Relaxed structures: PtSn

In PtSn, every Sn atom was replaced by Zn, Pb or Bi. Each began in the structure of PtSn, and the atoms and the lattice relaxed within its symmetry.

PtZn (P63/mmc), unstable to distortion according to a learned potential, relaxed in PBEsol (VASP):
{"group": "P6_3/mmc", "cell": {"a": 3.74, "c": 5.454}, "sites": [["Pt", "2a", 0, 0, 0], ["Zn", "2c", "1/3", "2/3", 0.25]]}

PtZn (P63/mmc), unstable to distortion according to a learned potential, relaxed in PBE (CP2K):
{"group": "P6_3/mmc", "cell": {"a": 3.82, "c": 5.51}, "sites": [["Pt", "2a", 0, 0, 0], ["Zn", "2c", "1/3", "2/3", 0.25]]}
